Relaxed structures from a DFT study of interstitial Ni in GeSi (F-43m); ordered model, neutral

They can include metastable forms, forms that only their symmetry keeps from distorting, and reference structures, such as a clean host or a free molecule. Many lattices were held, and may come from another functional.

A supercell with the defect (32 Ge, 1 Ni and 32 Si atoms), relaxed in r2SCAN:
65
Lattice="0 11.1066 0 -11.1066 0 0 0 0 11.1066" pbc="T T T"
Ge -5.492 0.005 0.003
Ge -0.021 0.001 0
Ge -8.33 2.798 0
Ge -2.786 2.781 0.01
Ge -0.003 5.564 0.01
Ge -8.334 8.269 0.004
Si -9.706 1.376 1.377
Si -4.182 1.414 1.415
Si -6.951 4.181 1.394
Si -1.386 4.162 1.392
Si -4.155 6.931 1.374
Si -9.746 6.957 1.415
Si -6.938 9.713 1.423
Si -1.405 9.727 1.394
Ge -8.33 0.001 2.797
Ge -2.786 0.011 2.78
Ge -11.098 2.769 2.768
Ge -5.575 2.795 2.794
Ge -8.34 5.564 2.78
Ge -2.774 5.552 2.777
Ge -5.536 8.313 2.767
Ge -0.018 8.353 2.794
Si -6.951 1.394 4.182
Si -1.386 1.392 4.162
Si -9.722 4.162 4.163
Si -4.167 4.171 4.172
Si -6.94 6.939 4.158
Si -1.396 6.943 4.172
Si -9.724 9.727 4.182
Si -4.163 9.716 4.159
Ge -8.324 8.327 5.542
Ge -5.549 11.102 5.542
Ge -0.003 0.011 5.563
Ge -8.34 2.781 5.563
Ge -2.774 2.778 5.551
Ge -5.555 5.559 5.558
Ge -0.001 5.552 5.551
Ge -2.782 8.333 5.558
Si -4.155 1.373 6.932
Si -6.94 4.158 6.94
Si -1.396 4.171 6.944
Si -9.704 6.931 6.932
Si -6.937 9.713 6.923
Si -1.382 9.716 6.94
Si -9.745 1.414 6.958
Si -4.174 6.95 6.951
Ge -8.333 0.005 8.268
Ge -5.535 2.769 8.312
Ge -8.324 5.543 8.326
Ge -2.782 5.56 8.332
Ge -11.097 8.314 8.312
Ge -5.563 8.34 8.339
Ge -2.765 11.102 8.326
Ge -0.017 2.795 8.352
Si -6.937 1.423 9.714
Si -1.405 1.394 9.728
Si -9.724 4.181 9.728
Si -4.163 4.158 9.717
Si -6.937 6.922 9.714
Si -1.382 6.939 9.717
Si -9.753 9.714 9.715
Si -4.147 9.713 9.714
Ni -7.81 10.587 10.586
Ge -5.549 5.543 11.101
Ge -2.766 8.327 11.101

A supercell with the defect (108 Ge, 1 Ni and 108 Si atoms), relaxed in r2SCAN:
217
Lattice="0 16.6599 0 -16.6599 0 0 0 0 16.6599" pbc="T T T"
Ge -5.553 0.001 0.001
Ge -0.023 0.002 0.002
Ge -13.885 2.801 0.001
Ge -8.332 2.777 0.004
Ge -2.785 2.784 0.004
Ge -11.106 5.555 0
Ge -5.554 5.555 0.001
Ge -0.007 5.562 0.004
Ge -13.884 8.33 0.001
Ge -8.326 8.327 0
Ge -2.779 8.332 0.001
Ge -5.55 11.104 0
Ge -0.001 11.109 0.003
Ge -13.883 13.819 0
Ge -2.777 13.884 0
Si -15.262 1.378 1.378
Si -9.726 1.408 1.41
Si -4.17 1.391 1.392
Si -12.5 4.18 1.396
Si -6.943 4.166 1.39
Si -1.388 4.165 1.392
Si -15.275 6.946 1.392
Si -9.719 6.943 1.389
Si -4.165 6.941 1.39
Si -12.497 9.719 1.389
Si -6.94 9.716 1.389
Si -1.391 9.718 1.39
Si -15.293 12.5 1.409
Si -9.71 12.486 1.377
Si -4.167 12.495 1.389
Si -12.494 15.267 1.422
Si -6.943 15.273 1.389
Si -1.403 15.276 1.397
Ge -13.885 0.002 2.799
Ge -8.331 0.004 2.777
Ge -2.785 0.005 2.784
Ge -16.654 2.771 2.771
Ge -11.121 2.789 2.789
Ge -5.556 2.78 2.779
Ge -13.888 5.562 2.783
Ge -8.331 5.555 2.777
Ge -2.776 5.554 2.778
Ge -11.108 8.332 2.777
Ge -5.552 8.33 2.777
Ge -0.003 8.333 2.779
Ge -13.887 11.109 2.777
Ge -8.328 11.105 2.776
Ge -2.778 11.108 2.777
Ge -11.091 13.87 2.772
Ge -5.554 13.885 2.777
Ge -0.012 13.897 2.788
Si -12.5 1.395 4.18
Si -6.943 1.389 4.167
Si -1.389 1.392 4.165
Si -15.275 4.165 4.165
Si -9.72 4.17 4.17
Si -4.166 4.166 4.167
Si -12.496 6.946 4.169
Si -6.943 6.942 4.166
Si -1.39 6.942 4.167
Si -15.273 9.718 4.168
Si -9.719 9.718 4.165
Si -4.166 9.719 4.166
Si -12.496 12.495 4.163
Si -6.942 12.495 4.165
Si -1.393 12.495 4.17
Si -15.28 15.276 4.18
Si -9.718 15.272 4.164
Si -4.169 15.272 4.169
Ge -11.106 0 5.554
Ge -5.554 0.001 5.555
Ge -0.007 0.005 5.561
Ge -13.888 2.784 5.561
Ge -8.331 2.778 5.554
Ge -2.777 2.779 5.554
Ge -11.108 5.557 5.557
Ge -5.554 5.555 5.554
Ge -0.001 5.554 5.553
Ge -13.884 8.332 5.555
Ge -8.33 8.331 5.553
Ge -2.777 8.331 5.554
Ge -11.107 11.107 5.552
Ge -5.554 11.108 5.553
Ge 0 11.108 5.555
Ge -13.883 13.884 5.554
Ge -8.329 13.884 5.553
Ge -2.78 13.885 5.556
Si -15.275 1.391 6.947
Si -9.719 1.388 6.943
Si -4.165 1.389 6.942
Si -12.496 4.168 6.946
Si -6.943 4.165 6.943
Si -1.39 4.166 6.943
Si -15.273 6.941 6.942
Si -9.719 6.944 6.944
Si -4.166 6.942 6.943
Si -12.495 9.718 6.941
Si -6.942 9.718 6.942
Si -1.389 9.719 6.943
Si -15.272 12.495 6.943
Si -9.718 12.494 6.94
Si -4.167 12.495 6.944
Si -12.496 15.271 6.943
Si -6.941 15.271 6.941
Si -1.392 15.272 6.946
Ge -13.884 0.001 8.33
Ge -8.327 0.001 8.327
Ge -2.778 0.001 8.331
Ge -11.108 2.777 8.331
Ge -5.553 2.778 8.329
Ge -0.003 2.78 8.332
Ge -13.884 5.555 8.331
Ge -8.33 5.554 8.33
Ge -2.777 5.555 8.331
Ge -11.107 8.332 8.331
Ge -5.554 8.331 8.33
Ge -0.001 8.33 8.329
Ge -13.883 11.104 8.327
Ge -8.33 11.107 8.329
Ge -2.777 11.108 8.33
Ge -11.105 13.882 8.326
Ge -5.554 13.884 8.331
Ge 0 13.885 8.331
Si -12.497 1.388 9.72
Si -6.94 1.388 9.717
Si -1.391 1.389 9.719
Si -15.273 4.166 9.719
Si -9.719 4.164 9.719
Si -4.166 4.165 9.719
Si -12.495 6.941 9.717
Si -6.942 6.941 9.719
Si -1.389 6.942 9.719
Si -15.272 9.716 9.717
Si -9.718 9.718 9.719
Si -4.165 9.718 9.719
Si -12.492 12.488 9.711
Si -6.942 12.493 9.719
Si -1.388 12.495 9.719
Si -15.272 15.273 9.72
Si -9.712 15.268 9.711
Si -4.165 15.271 9.718
Ge -5.55 0.001 11.103
Ge 0 0.004 11.108
Ge -13.887 2.777 11.109
Ge -8.328 2.777 11.104
Ge -2.778 2.778 11.108
Ge -11.107 5.553 11.106
Ge -5.554 5.554 11.107
Ge 0 5.555 11.108
Ge -13.883 8.327 11.103
Ge -8.33 8.33 11.106
Ge -2.777 8.331 11.107
Ge -11.105 11.107 11.106
Ge -5.552 11.107 11.106
Ge 0.001 11.105 11.104
Ge -13.878 13.877 11.093
Ge -8.329 13.882 11.106
Ge -2.776 13.884 11.106
Ge -11.099 16.655 11.094
Si -15.293 1.408 12.503
Si -9.71 1.377 12.487
Si -4.167 1.388 12.496
Si -12.496 4.164 12.494
Si -6.942 4.164 12.496
Si -1.394 4.17 12.496
Si -15.272 6.943 12.496
Si -9.718 6.939 12.494
Si -4.168 6.944 12.495
Si -12.492 9.71 12.489
Si -6.943 9.718 12.494
Si -1.388 9.718 12.496
Si -15.26 12.486 12.487
Si -9.721 12.497 12.497
Si -4.163 12.494 12.494
Si -12.486 15.262 12.472
Si -6.934 15.268 12.489
Si -1.387 15.272 12.495
Ge -13.881 0.003 13.82
Ge -2.777 0 13.883
Ge -11.091 2.775 13.867
Ge -5.554 2.777 13.885
Ge -0.012 2.789 13.898
Ge -13.883 5.555 13.883
Ge -8.329 5.553 13.884
Ge -2.78 5.557 13.885
Ge -11.105 8.327 13.881
Ge -5.554 8.332 13.883
Ge 0 8.332 13.885
Ge -13.878 11.094 13.876
Ge -8.33 11.107 13.882
Ge -2.776 11.107 13.884
Ge -16.655 13.87 13.868
Ge -11.11 13.887 13.887
Ge -5.55 13.882 13.881
Ge -8.317 16.655 13.876
Si -12.491 1.425 15.267
Si -6.943 1.388 15.274
Si -1.403 1.395 15.277
Si -15.28 4.18 15.277
Si -9.717 4.164 15.273
Si -4.169 4.168 15.273
Si -12.495 6.942 15.272
Si -6.941 6.941 15.272
Si -1.393 6.946 15.273
Si -15.272 9.719 15.274
Si -9.712 9.71 15.269
Si -4.164 9.718 15.272
Si -12.485 12.471 15.262
Si -6.934 12.488 15.269
Si -1.386 12.495 15.272
Si -15.306 15.267 15.271
Si -9.696 15.262 15.263
Si -4.166 15.271 15.272
Ni -13.362 16.143 16.139
Ge -11.043 0.003 16.658
Ge -11.099 11.094 16.655
Ge -8.317 13.877 16.655

A supercell with the defect (32 Ge, 1 Ni and 32 Si atoms), relaxed in HSE06 with r2SCAN's correction to the forces for the k-mesh:
65
Lattice="0 11.0927 0 -11.0927 0 0 0 0 11.0927" pbc="T T T"
Ge -5.483 0.01 0.007
Ge -8.318 2.793 -0.001
Ge -2.782 2.778 0.01
Ge -0.004 5.557 0.01
Ge -8.329 8.258 0.009
Si -9.694 1.372 1.374
Si -4.174 1.414 1.416
Si -6.943 4.175 1.393
Si -1.384 4.156 1.391
Si -9.736 6.946 1.417
Si -4.15 6.921 1.373
Si -6.926 9.698 1.423
Si -1.403 9.715 1.392
Ge -8.317 0 2.791
Ge -2.781 0.011 2.776
Ge -11.082 2.765 2.763
Ge -5.568 2.793 2.791
Ge -2.77 5.545 2.774
Ge -8.329 5.557 2.777
Ge -5.526 8.302 2.765
Ge -0.018 8.343 2.792
Si -6.943 1.391 4.176
Si -1.384 1.39 4.157
Si -9.71 4.156 4.157
Si -4.163 4.167 4.168
Si -6.932 6.931 4.154
Si -1.395 6.934 4.169
Si -9.712 9.715 4.176
Si -4.159 9.703 4.154
Ge -2.77 2.776 5.543
Ge -0.001 5.545 5.543
Ge -8.314 8.317 5.536
Ge -5.542 11.088 5.535
Ge -0.003 0.011 5.554
Ge -8.329 2.778 5.555
Ge -5.548 5.555 5.553
Ge -2.779 8.323 5.553
Si -9.736 1.414 6.947
Si -4.149 1.371 6.923
Si -6.931 4.153 6.932
Si -1.395 4.167 6.936
Si -9.692 6.921 6.923
Si -4.172 6.944 6.945
Si -6.931 9.703 6.916
Si -1.381 9.703 6.932
Ge -8.327 0.01 8.256
Ge -5.526 2.767 8.3
Ge -0.018 2.793 8.341
Ge -8.314 5.537 8.316
Ge -2.779 5.555 8.321
Ge -11.084 8.302 8.3
Ge -5.559 8.334 8.332
Ge -2.762 11.088 8.316
Si -6.927 1.423 9.7
Si -1.403 1.391 9.716
Si -9.712 4.175 9.717
Si -4.159 4.153 9.705
Si -6.932 6.915 9.705
Si -1.381 6.931 9.705
Si -9.742 9.698 9.699
Si -4.143 9.703 9.704
Ni -7.784 10.556 10.557
Ge -0.018 0 11.091
Ge -5.543 5.537 11.087
Ge -2.762 8.317 11.087

A supercell with the defect (32 Ge, 1 Ni and 32 Si atoms), relaxed in PBEsol with r2SCAN's correction to the forces for the k-mesh:
65
Lattice="0 11.1205 0 -11.1205 0 0 0 0 11.1205" pbc="T T T"
Ge -5.508 0.005 0.003
Ge -2.79 2.783 0.011
Ge -0.001 5.573 0.012
Ge -8.342 8.29 0.001
Si -9.706 1.363 1.365
Si -4.192 1.417 1.418
Si -6.96 4.188 1.397
Si -1.383 4.161 1.394
Si -4.156 6.935 1.374
Si -9.757 6.972 1.417
Si -6.941 9.72 1.427
Si -1.409 9.74 1.396
Ge -2.791 0.013 2.782
Ge -11.102 2.762 2.762
Ge -5.584 2.801 2.8
Ge -8.353 5.573 2.781
Ge -2.773 5.555 2.779
Ge -5.537 8.317 2.772
Ge -0.019 8.366 2.799
Ge -8.334 11.116 2.8
Si -6.959 1.395 4.188
Si -1.384 1.393 4.164
Si -9.734 4.162 4.163
Si -4.171 4.178 4.178
Si -6.949 6.947 4.164
Si -1.397 6.95 4.177
Si -9.737 9.74 4.189
Si -4.168 9.727 4.163
Ge -8.334 8.338 5.55
Ge -5.557 11.114 5.549
Ge -0.002 0.013 5.571
Ge -8.351 2.783 5.57
Ge -2.774 2.782 5.555
Ge -5.561 5.567 5.566
Ge 0.001 5.555 5.554
Ge -2.785 8.342 5.565
Si -4.156 1.372 6.936
Si -6.948 4.162 6.948
Si -9.714 6.935 6.937
Si -6.947 9.726 6.936
Si -1.383 9.727 6.948
Si -9.758 1.417 6.972
Si -1.398 4.177 6.951
Si -4.181 6.961 6.961
Ge -8.343 0.005 8.288
Ge -5.536 2.772 8.316
Ge -8.333 5.55 8.337
Ge -2.786 5.567 8.341
Ge -11.112 8.317 8.318
Ge -2.769 11.114 8.337
Ge -0.019 2.801 8.364
Ge -5.571 8.353 8.351
Si -6.942 1.427 9.722
Si -1.408 1.395 9.74
Si -9.737 4.188 9.741
Si -4.168 4.162 9.728
Si -6.946 6.935 9.726
Si -1.384 6.947 9.73
Si -9.767 9.721 9.721
Si -4.156 9.726 9.728
Ni -7.872 10.653 10.652
Ge -8.336 2.802 11.116
Ge -5.557 5.55 11.113
Ge -2.77 8.338 11.114
Ge -0.02 11.116 11.114
